AgPd2Sn (F-43m)

AgPd2Sn was modelled from AgCu2Sn (F-43m; itself made from Cu3Sn by substitution) by replacing Cu by Pd.

How was it computed?
The geometry is from PBEsol (Quantum ESPRESSO, 60 Ry cutoff) under symmetry constraints. Values from the machine-learned potential MACE-MPA-0 and PBE (VASP) follow a separate relaxation.

Computing times, on virtual CPUs of a shared server
Method | k-points | One run
PBEsol (Quantum ESPRESSO) | 11×11×11 | 94 s on 4 CPUs
PBE (VASP) | 11×11×11 | not given
MACE-MPA-0 | n/a | under 1 s on 1 CPU
One run is the wall time to compute the 4-atom cell from scratch, at fixed geometry with those k-points, plus any analysis of its bands, orbitals and charges, which differs between methods.

A machine-learned potential finds that this structure, once disturbed, distorts and gains at least 70 meV per atom. The density of states is a broadened average over interpolated bands, and can be 20% or more from the value at the Fermi level itself. The Fermi velocity is from interpolated bands, which at times puts it 10 to 20% too low.

Where are the atoms?
The crystal is cubic (F-43m). Its primitive cell in extended XYZ format, in Å:
4
Lattice="0 3.2006 3.2006 3.2006 0 3.2006 3.2006 3.2006 0" pbc="T T T"
Pd 3.201 3.201 3.201
Pd 1.6 1.6 1.6
Ag 4.801 4.801 4.801
Sn 0 0 0

What is known of its stability?
At 0 K, MACE-MPA-0 finds it unstable against strain.

What does the calculation predict?
Property | Method and value
Formation energy (eV/atom) | PBEsol gives −0.297, MACE-MPA-0 gives −0.263, PBE gives −0.265
Volume per atom (Å³) | PBEsol gives 16.39, MACE-MPA-0 gives 17.42, PBE gives 17.26
Density of states at E_F (states/eV per atom) | PBEsol gives 0.39, PBE gives 0.41
Mean Fermi velocity (10⁵ m/s) | PBEsol gives 9.4, PBE gives 8.9

It has no band gap in PBEsol.